Relaxed structures: Pt

Hydrostatic pressure was applied to Pt. The atoms and the lattice relaxed at each pressure.

Pt (Fm-3m), relaxed in revTPSS (VASP):
{"group": "Fm-3m", "cell": {"a": 3.916}, "sites": [["Pt", "4a", 0, 0, 0]]}

Pt (Fm-3m), at 1.5 GPa, relaxed in PBEsol (VASP):
{"group": "Fm-3m", "cell": {"a": 3.91}, "sites": [["Pt", "4a", 0, 0, 0]]}

Pt (Fm-3m), at 1.5 GPa, relaxed in PBE (Quantum ESPRESSO):
{"group": "Fm-3m", "cell": {"a": 3.96}, "sites": [["Pt", "4a", 0, 0, 0]]}

Pt (Fm-3m), at 1.5 GPa, relaxed in revTPSS (VASP):
{"group": "Fm-3m", "cell": {"a": 3.91}, "sites": [["Pt", "4a", 0, 0, 0]]}

Pt (Fm-3m), at 3 GPa, relaxed in PBEsol (VASP):
{"group": "Fm-3m", "cell": {"a": 3.903}, "sites": [["Pt", "4a", 0, 0, 0]]}

Pt (Fm-3m), at 3 GPa, relaxed in PBE (Quantum ESPRESSO):
{"group": "Fm-3m", "cell": {"a": 3.952}, "sites": [["Pt", "4a", 0, 0, 0]]}

Pt (Fm-3m), at 3 GPa, relaxed in revTPSS (VASP):
{"group": "Fm-3m", "cell": {"a": 3.903}, "sites": [["Pt", "4a", 0, 0, 0]]}

Pt (Fm-3m), at 4.5 GPa, relaxed in PBEsol (VASP):
{"group": "Fm-3m", "cell": {"a": 3.897}, "sites": [["Pt", "4a", 0, 0, 0]]}

Pt (Fm-3m), at 4.5 GPa, relaxed in PBE (Quantum ESPRESSO):
{"group": "Fm-3m", "cell": {"a": 3.945}, "sites": [["Pt", "4a", 0, 0, 0]]}

Pt (Fm-3m), at 4.5 GPa, relaxed in revTPSS (VASP):
{"group": "Fm-3m", "cell": {"a": 3.897}, "sites": [["Pt", "4a", 0, 0, 0]]}

Pt (Fm-3m), at 6 GPa, relaxed in PBEsol (VASP):
{"group": "Fm-3m", "cell": {"a": 3.891}, "sites": [["Pt", "4a", 0, 0, 0]]}

Pt (Fm-3m), at 6 GPa, relaxed in PBE (Quantum ESPRESSO):
{"group": "Fm-3m", "cell": {"a": 3.938}, "sites": [["Pt", "4a", 0, 0, 0]]}

Pt (Fm-3m), at 6 GPa, relaxed in revTPSS (VASP):
{"group": "Fm-3m", "cell": {"a": 3.891}, "sites": [["Pt", "4a", 0, 0, 0]]}
